Relaxed structures: Y2ScAlO6

One point defect at a time was put into Y2ScAlO6: O vacancy (next to 3 Sc); Li interstitial; H interstitial. The perfect cell has 30 atoms. Its lattice was held, and the atoms relaxed.

A neutral O vacancy (next to 3 Sc) in Y2ScAlO6 (P-6m2), 30-atom cell, relaxed in PBEsol (VASP):
{"group": "P-62m", "cell": {"a": 6.08, "c": 11.732}, "sites": [["Al", "3f", 0, 0.6632, 0], ["O", "1a", 0, 0, 0], ["O", "2c", "1/3", "2/3", 0], ["O", "2d", "1/3", "2/3", 0.5], ["O", "6i", 0, 0.3291, 0.3258], ["O", "6i", 0, 0.6634, 0.1531], ["Sc", "3g", 0, 0.3359, 0.5], ["Y", "2e", 0, 0, 0.2342], ["Y", "4h", "1/3", "2/3", 0.2396]]}

A neutral Li interstitial in Y2ScAlO6 (P-6m2), 30-atom cell, spin-polarized, relaxed in PBEsol (VASP):
{"group": "P31m", "cell": {"a": 6.08, "c": 11.732}, "sites": [["Al", "1a", 0, 0, 0.9988], ["Al", "2b", "1/3", "2/3", 0.0004], ["Li", "1a", 0, 0, 0.6011], ["O", "1a", 0, 0, 0.1508], ["O", "1a", 0, 0, 0.8468], ["O", "2b", "1/3", "2/3", 0.1516], ["O", "2b", "1/3", "2/3", 0.848], ["O", "3c", 0, 0.3022, 0.5038], ["O", "3c", 0, 0.3343, 0.9975], ["O", "3c", 0, 0.661, 0.321], ["O", "3c", 0, 0.6789, 0.6764], ["Sc", "3c", 0, 0.6343, 0.4949], ["Y", "3c", 0, 0.3319, 0.2365], ["Y", "3c", 0, 0.3396, 0.7667]]}

A neutral H interstitial in Y2ScAlO6 (P-6m2), 30-atom cell, spin-polarized, relaxed in PBEsol (VASP):
{"group": "P31m", "cell": {"a": 6.08, "c": 11.732}, "sites": [["Al", "1a", 0, 0, 0.0005], ["Al", "2b", "1/3", "2/3", 0.0004], ["H", "1a", 0, 0, 0.596], ["O", "1a", 0, 0, 0.1525], ["O", "1a", 0, 0, 0.8474], ["O", "2b", "1/3", "2/3", 0.1526], ["O", "2b", "1/3", "2/3", 0.8475], ["O", "3c", 0, "1/3", 0.998], ["O", "3c", 0, 0.3434, 0.4951], ["O", "3c", 0, 0.6644, 0.6767], ["O", "3c", 0, 0.6694, 0.3236], ["Sc", "3c", 0, 0.675, 0.4994], ["Y", "3c", 0, 0.3332, 0.7653], ["Y", "3c", 0, 0.3338, 0.2388]]}
